Relaxed structures: GeIn3SbSe7

Biaxial strain was applied to GeIn3SbSe7 in the (0001) plane. Positive strain is tensile. Indices refer to the conventional cell of the ordered crystal (P3m1). The atoms and the rest of the lattice relaxed, so that the only stress is the imposed one.

GeIn3SbSe7 (P3m1), -0.75% biaxial strain in the (0001) plane, relaxed in rVV10:
{"group": "P3m1", "cell": {"a": 4.046, "c": 22.235}, "sites": [["Ge", "1a", 0, 0, 0.0007], ["In", "1b", "1/3", "2/3", 0.1603], ["In", "1b", "1/3", "2/3", 0.4124], ["In", "1c", "2/3", "1/3", 0.8415], ["Sb", "1c", "2/3", "1/3", 0.5835], ["Se", "1a", 0, 0, 0.2212], ["Se", "1a", 0, 0, 0.495], ["Se", "1a", 0, 0, 0.7797], ["Se", "1b", "1/3", "2/3", 0.6547], ["Se", "1b", "1/3", "2/3", 0.9263], ["Se", "1c", "2/3", "1/3", 0.0739], ["Se", "1c", "2/3", "1/3", 0.3507]]}

GeIn3SbSe7 (P3m1), -1.5% biaxial strain in the (0001) plane, relaxed in rVV10:
{"group": "P3m1", "cell": {"a": 4.015, "c": 22.407}, "sites": [["Ge", "1a", 0, 0, 0.0007], ["In", "1b", "1/3", "2/3", 0.1601], ["In", "1b", "1/3", "2/3", 0.4126], ["In", "1c", "2/3", "1/3", 0.8418], ["Sb", "1c", "2/3", "1/3", 0.5834], ["Se", "1a", 0, 0, 0.2211], ["Se", "1a", 0, 0, 0.495], ["Se", "1a", 0, 0, 0.7798], ["Se", "1b", "1/3", "2/3", 0.6547], ["Se", "1b", "1/3", "2/3", 0.9263], ["Se", "1c", "2/3", "1/3", 0.0739], ["Se", "1c", "2/3", "1/3", 0.3507]]}

GeIn3SbSe7 (P3m1), -2.25% biaxial strain in the (0001) plane, relaxed in rVV10:
{"group": "P3m1", "cell": {"a": 3.985, "c": 22.577}, "sites": [["Ge", "1a", 0, 0, 0.0008], ["In", "1b", "1/3", "2/3", 0.1598], ["In", "1b", "1/3", "2/3", 0.4128], ["In", "1c", "2/3", "1/3", 0.8421], ["Sb", "1c", "2/3", "1/3", 0.5832], ["Se", "1a", 0, 0, 0.221], ["Se", "1a", 0, 0, 0.4949], ["Se", "1a", 0, 0, 0.78], ["Se", "1b", "1/3", "2/3", 0.6547], ["Se", "1b", "1/3", "2/3", 0.9263], ["Se", "1c", "2/3", "1/3", 0.0739], ["Se", "1c", "2/3", "1/3", 0.3507]]}

GeIn3SbSe7 (P3m1), -2.25% biaxial strain in the (0001) plane, other dimensions held, relaxed in rVV10 (doubtful):
{"group": "P3m1", "cell": {"a": 3.985, "c": 22.057}, "sites": [["Ge", "1a", 0, 0, 0.0008], ["In", "1b", "1/3", "2/3", 0.1616], ["In", "1b", "1/3", "2/3", 0.4117], ["In", "1c", "2/3", "1/3", 0.8405], ["Sb", "1c", "2/3", "1/3", 0.5842], ["Se", "1a", 0, 0, 0.2239], ["Se", "1a", 0, 0, 0.4946], ["Se", "1a", 0, 0, 0.7772], ["Se", "1b", "1/3", "2/3", 0.6568], ["Se", "1b", "1/3", "2/3", 0.9255], ["Se", "1c", "2/3", "1/3", 0.0746], ["Se", "1c", "2/3", "1/3", 0.3485]]}
